Relaxed structures: W3MoO12

In W3MoO12, every W atom was replaced by Cr, Te or Re. Each began in the structure of W3MoO12, and the atoms and the lattice relaxed within its symmetry.

Cr3MoO12 (Cmmm), held on the lattice of W3MoO12, relaxed in LDA (VASP) (doubtful):
{"group": "Cmmm", "cell": {"a": 7.571, "b": 15.143, "c": 3.786}, "sites": [["Cr", "2b", 0, 0.5, 0], ["Cr", "4i", 0, 0.2603, 0], ["Mo", "2a", 0, 0, 0], ["O", "2c", 0, 0.5, 0.5], ["O", "2d", 0, 0, 0.5], ["O", "4e", 0.25, 0.25, 0], ["O", "4g", 0.2315, 0.5, 0], ["O", "4i", 0, 0.1222, 0], ["O", "4i", 0, 0.3705, 0], ["O", "4j", 0, 0.2506, 0.5]]}
